Relaxed structures: SrSe

In strained SrSe, one Sr atom in 16 was replaced by K or La. All runs used one cell of 32 atoms, in which the atoms and the lattice normal to the strained plane relaxed.

SrSe (I4/mmm), under +3% of biaxial strain in the (001) plane, relaxed in PBEsol (VASP):
{"group": "I4/mmm", "cell": {"a": 4.512, "c": 6.156}, "sites": [["Se", "2b", 0, 0, 0.5], ["Sr", "2a", 0, 0, 0]]}

K substituting for Sr in SrSe (I4/mmm), under +3% of biaxial strain in the (001) plane, 1 in 16, relaxed in PBEsol (VASP):
{"group": "I4/mmm", "cell": {"a": 12.762, "c": 12.339}, "sites": [["K", "2a", 0, 0, 0], ["Se", "4d", 0, 0.5, 0.25], ["Se", "4e", 0, 0, 0.2563], ["Se", "8f", 0.25, 0.25, 0.25], ["Se", "8i", 0, 0.2587, 0], ["Se", "8j", 0, 0.2499, 0.5], ["Sr", "2b", 0, 0, 0.5], ["Sr", "4c", 0, 0.5, 0], ["Sr", "8h", 0.2491, 0.2491, 0], ["Sr", "16n", 0, 0.2489, 0.2492]]}

La substituting for Sr in SrSe (I4/mmm), under +3% of biaxial strain in the (001) plane, 1 in 16, spin-polarized, relaxed in PBEsol (VASP):
{"group": "I4/mmm", "cell": {"a": 12.762, "c": 12.266}, "sites": [["La", "2a", 0, 0, 0], ["Se", "4d", 0, 0.5, 0.25], ["Se", "4e", 0, 0, 0.2452], ["Se", "8f", 0.25, 0.25, 0.25], ["Se", "8i", 0, 0.2428, 0], ["Se", "8j", 0, 0.2501, 0.5], ["Sr", "2b", 0, 0, 0.5], ["Sr", "4c", 0, 0.5, 0], ["Sr", "8h", 0.2495, 0.2495, 0.5], ["Sr", "16n", 0, 0.2508, 0.2506]]}
